Fe2Pt3Pd7 (C2/m)

Fe2Pt3Pd7 was built from Fe2Pt3Ni7 (C2/m; itself made from PtNi3 by substitution) by replacing Ni by Pd.

How was it computed?
r2SCAN: meta-GGA DFT (our DFT code), gave the structure
HSE06: hybrid DFT (our DFT code), relaxed for itself
PBEsol: plane-wave DFT (our DFT code), relaxed for itself

Computing times, on virtual CPUs of a shared AMD EPYC server
Method | k-points | One run
r2SCAN (our DFT code) | 7×7×5 | 3 min on 2 CPUs
PBEsol (our DFT code) | 7×7×5 | 88 s on 2 CPUs
r2SCAN+rVV10 (our DFT code) | 7×7×5 | 79 s on 2 CPUs
HSE06 (our DFT code) | 7×7×5 | 1.7 min on 16 CPUs
PBEsol+DMFT (w2dynamics) | 8×8×6 | not given
One run is the wall time to compute the 12-atom cell from scratch, at fixed geometry with those k-points, plus any analysis of its bands, orbitals and charges, which differs between methods. DMFT's k-points and times are for primitive cells, which can have fewer atoms, and one run covers its bands and all the iterations of its loop.

HSE06 tends to make a metal's bands too wide and its moments too large, so a GGA is often nearer to measurement. Bulk Fe2Pt3Pd7 was computed with parallel spins. At its relaxed geometry under PBEsol, the lower of two antiparallel starts ends about 50 meV per magnetic atom higher, and no other order was tried.

Where are the atoms?
{"space_group": "C2/m (No. 12)", "abc_angstrom": [9.543, 5.488, 6.712], "angles": [90, 90.4, 90], "sites": [["Fe", "4i", 0.1674, 0, 0.3392], ["Pd", "2b", 0, 0.5, 0], ["Pd", "8j", 0.0829, 0.2476, 0.6636], ["Pd", "4e", 0.25, 0.25, 0], ["Pt", "2a", 0, 0, 0], ["Pt", "4i", 0.3304, 0, 0.6611]]}

What does the calculation predict?
Formation energy (eV/atom): r2SCAN gives −0.164, HSE06 gives −0.292, PBEsol gives −0.100
Spin moment per atom (μB): r2SCAN gives 0.83, HSE06 gives 0.90, PBEsol gives 0.76
Volume per atom (Å³): r2SCAN gives 14.65, HSE06 gives 14.68, PBEsol gives 14.28
Bulk modulus (GPa): r2SCAN gives 206, PBEsol gives 222

It has no band gap in r2SCAN, and the states at the Fermi level are mainly Pd d and Pt d. It has none in HSE06 either. Local-orbital PBEsol in the program CP2K has no result, as it didn't converge within the allowed steps. Dynamical mean-field theory (PBEsol+DMFT in w2dynamics; U = 6.6 eV and J = 0.82 eV on Fe d; U = 5.1 eV and J = 0.7 eV on Pd d) describes the paramagnet at 600 K. Such results depend on U and J. The paramagnet is a bad metal, in which d electrons of Fe scatter too strongly to form quasiparticles, so it has no mass enhancement. It has unscreened d moments of up to 3.0 μB.

What is known of its stability?
At 0 K, PBEsol finds no imaginary vibration at the zone centre.